Relaxed structures: Mg2FeH6

One point defect at a time was put into Mg2FeH6: H vacancy; Mg vacancy; Fe vacancy. The perfect cell has 36 atoms. Its lattice was held, and the atoms relaxed.

A neutral H vacancy in Mg2FeH6 (Fm-3m), 36-atom cell, spin-polarized, relaxed in r2SCAN (VASP):
{"group": "P4mm", "cell": {"a": 6.345, "c": 6.345}, "sites": [["Fe", "1a", 0, 0, 0.0022], ["Fe", "1b", 0.5, 0.5, 0.9995], ["Fe", "2c", 0, 0.5, 0.5033], ["H", "1a", 0, 0, 0.2456], ["H", "1a", 0, 0, 0.7583], ["H", "1b", 0.5, 0.5, 0.245], ["H", "2c", 0, 0.5, 0.2589], ["H", "2c", 0, 0.5, 0.7459], ["H", "4e", 0, 0.2436, 0.0028], ["H", "4e", 0, 0.2562, 0.5016], ["H", "4f", 0.2447, 0.5, 0.5064], ["H", "4f", 0.256, 0.5, 0.9832], ["Mg", "4d", 0.2465, 0.2465, 0.7511], ["Mg", "4d", 0.252, 0.252, 0.2495]]}

A neutral H vacancy in Mg2FeH6 (Fm-3m), 36-atom cell, spin-polarized, relaxed in PBEsol (VASP):
{"group": "P4mm", "cell": {"a": 6.336, "c": 6.336}, "sites": [["Fe", "1a", 0, 0, 0.002], ["Fe", "1b", 0.5, 0.5, 0.0007], ["Fe", "2c", 0, 0.5, 0.5034], ["H", "1a", 0, 0, 0.2467], ["H", "1a", 0, 0, 0.7569], ["H", "1b", 0.5, 0.5, 0.2461], ["H", "2c", 0, 0.5, 0.2578], ["H", "2c", 0, 0.5, 0.7476], ["H", "4e", 0, 0.2449, 0.0026], ["H", "4e", 0, 0.255, 0.5009], ["H", "4f", 0.2459, 0.5, 0.5048], ["H", "4f", 0.2546, 0.5, 0.9857], ["Mg", "4d", 0.2468, 0.2468, 0.7509], ["Mg", "4d", 0.2519, 0.2519, 0.2489]]}

A neutral Mg vacancy in Mg2FeH6 (Fm-3m), 36-atom cell, spin-polarized, relaxed in r2SCAN (VASP):
{"group": "P-43m", "cell": {"a": 6.345}, "sites": [["Fe", "4e", 0.2561, 0.2561, 0.7439], ["H", "12i", 0.0118, 0.2581, 0.7419], ["H", "12i", 0.2524, 0.2524, 0.5008], ["Mg", "1b", 0.5, 0.5, 0.5], ["Mg", "3c", 0, 0.5, 0.5], ["Mg", "3d", 0, 0, 0.5]]}

A neutral Mg vacancy in Mg2FeH6 (Fm-3m), 36-atom cell, spin-polarized, relaxed in PBEsol (VASP):
{"group": "P-43m", "cell": {"a": 6.336}, "sites": [["Fe", "4e", 0.2581, 0.2581, 0.7419], ["H", "12i", 0.0139, 0.2475, 0.7525], ["H", "12i", 0.2469, 0.2469, 0.4972], ["Mg", "1b", 0.5, 0.5, 0.5], ["Mg", "3c", 0, 0.5, 0.5], ["Mg", "3d", 0, 0, 0.5]]}

A neutral Fe vacancy in Mg2FeH6 (Fm-3m), 36-atom cell, spin-polarized, relaxed in r2SCAN (VASP):
{"group": "Pm-3m", "cell": {"a": 6.345}, "sites": [["Fe", "3c", 0, 0.5, 0.5], ["H", "6e", 0, 0, 0.222], ["H", "6f", 0.2436, 0.5, 0.5], ["H", "12h", 0, 0.2555, 0.5], ["Mg", "8g", 0.2481, 0.2481, 0.2481]]}

A neutral Fe vacancy in Mg2FeH6 (Fm-3m), 36-atom cell, spin-polarized, relaxed in PBEsol (VASP) (doubtful):
{"group": "Pm-3m", "cell": {"a": 6.336}, "sites": [["Fe", "3c", 0, 0.5, 0.5], ["H", "6e", 0, 0, 0.2301], ["H", "6f", 0.2449, 0.5, 0.5], ["H", "12h", 0, 0.2537, 0.5], ["Mg", "8g", 0.2473, 0.2473, 0.2473]]}
